Relaxed structures: Mg2Zn3S5

One point defect at a time was put into Mg2Zn3S5: Zn-on-Mg antisite (site 1 of 2); S vacancy (site 1 of 5); S vacancy (site 5 of 5). The perfect cell has 30 atoms. Its lattice was held, and the atoms relaxed.

Mg2Zn3S5 (Cm), relaxed in PBE (VASP):
{"group": "Cm", "cell": {"a": 6.785, "b": 3.918, "c": 16.203, "beta": 98.02}, "sites": [["Mg", "2a", 0.2336, 0.5, 0.2015], ["Mg", "2a", 0.2664, 0, 0.7988], ["S", "2a", 0.085, 0, 0.2556], ["S", "2a", 0.1825, 0.5, 0.0475], ["S", "2a", 0.2155, 0, 0.6449], ["S", "2a", 0.4511, 0.5, 0.8528], ["S", "2a", 0.4828, 0, 0.4497], ["Zn", "2a", 0.0329, 0.5, 0.5969], ["Zn", "2a", 0.1336, 0, 0.4026], ["Zn", "2a", 0.4999, 0.5, 0.9997]]}

A neutral Zn-on-Mg antisite (site 1 of 2) in Mg2Zn3S5 (Cm), 30-atom cell, relaxed in PBE (VASP):
30
Lattice="0 -6.7855 0 -5.8764 -3.3927 0 1.9588 -1.1309 -16.0446" pbc="T T T"
S -1.959 -7.909 -13.7
S -3.912 -4.527 -13.701
S -0.007 -4.527 -13.7
Mg -3.922 -6.787 -12.825
Mg 0.004 -6.788 -12.825
Mg -1.96 -3.388 -12.825
S -3.921 -6.783 -10.347
S 0 -6.785 -10.347
S -1.963 -3.391 -10.347
Zn -3.921 -9.043 -9.566
Zn -1.96 -5.654 -9.57
Zn -0.006 -2.261 -9.566
S -3.916 -9.039 -7.198
S -1.949 -5.66 -7.2
S -0.007 -2.267 -7.198
Zn -3.915 -6.771 -6.437
Zn 0.014 -6.794 -6.437
Zn -1.97 -3.403 -6.437
S 0.053 -6.816 -4.071
S -3.916 -6.727 -4.071
S -2.009 -3.424 -4.071
Mg -1.957 -7.917 -3.23
Zn -3.916 -4.525 -3.238
Mg 0.001 -4.524 -3.23
S -1.959 -7.917 -0.765
S -3.917 -4.524 -0.842
S 0 -4.524 -0.765
Zn -3.918 -6.775 -0.02
Zn -5.867 -3.398 -0.02
Zn -1.968 -3.398 -0.02

A neutral S vacancy (site 1 of 5) in Mg2Zn3S5 (Cm), 30-atom cell, relaxed in PBE (VASP):
29
Lattice="0 -6.7855 0 -5.8764 -3.3927 0 1.9588 -1.1309 -16.0446" pbc="T T T"
Zn 1.543 -7.676 -15.949
S -1.982 -7.838 -13.797
S -0.079 -4.543 -13.797
S -3.975 -4.491 -13.678
Mg -3.983 -6.807 -12.907
Mg -1.973 -3.326 -12.907
Mg -0.076 -6.741 -12.779
S -3.917 -6.79 -10.393
S -1.954 -3.391 -10.393
S 0.006 -6.789 -10.321
Zn -3.898 -9.041 -9.573
Zn -1.962 -5.653 -9.578
Zn 0.005 -2.282 -9.573
S -3.879 -9.057 -7.195
S -1.91 -5.683 -7.194
S 0.027 -2.29 -7.195
Zn -3.878 -6.786 -6.424
Zn 0.065 -6.823 -6.404
Zn -1.939 -3.427 -6.424
S -3.845 -6.798 -4.053
S -1.912 -3.45 -4.053
S 0.144 -6.868 -4.011
Mg -1.878 -7.952 -3.213
Mg 0.071 -4.575 -3.213
Mg -3.783 -4.602 -2.992
S -2.008 -7.995 -0.764
S 0.043 -4.442 -0.764
Zn -3.706 -6.321 -0.155
Zn -2.255 -3.808 -0.155

A neutral S vacancy (site 5 of 5) in Mg2Zn3S5 (Cm), 30-atom cell, relaxed in PBE (VASP):
29
Lattice="0 -6.7855 0 -5.8764 -3.3927 0 1.9588 -1.1309 -16.0446" pbc="T T T"
Zn -1.96 -7.915 -16.041
Zn -0.002 -4.523 -16.041
Zn -3.922 -4.521 -15.545
S -1.96 -7.915 -13.666
S -0.001 -4.523 -13.666
Mg 0.154 -6.874 -12.955
Mg -3.919 -6.603 -12.961
Mg -2.118 -3.483 -12.961
S -3.918 -6.76 -10.458
S 0.021 -6.798 -10.451
S -1.981 -3.405 -10.458
Zn -3.915 -9.042 -9.641
Zn -1.959 -5.654 -9.641
Zn -0.004 -2.267 -9.641
S -3.91 -9.041 -7.257
S -1.957 -5.656 -7.257
S -0.001 -2.271 -7.257
Zn -3.914 -6.786 -6.451
Zn 0.005 -6.788 -6.486
Zn -1.957 -3.396 -6.451
S -3.917 -6.785 -4.065
S 0.002 -6.787 -4.115
S -1.959 -3.394 -4.065
Mg -1.938 -7.905 -3.168
Mg -3.937 -4.512 -3.165
Mg 0.001 -4.548 -3.168
S -1.907 -7.885 -0.663
S -0.001 -4.584 -0.663
S -3.973 -4.492 -0.662
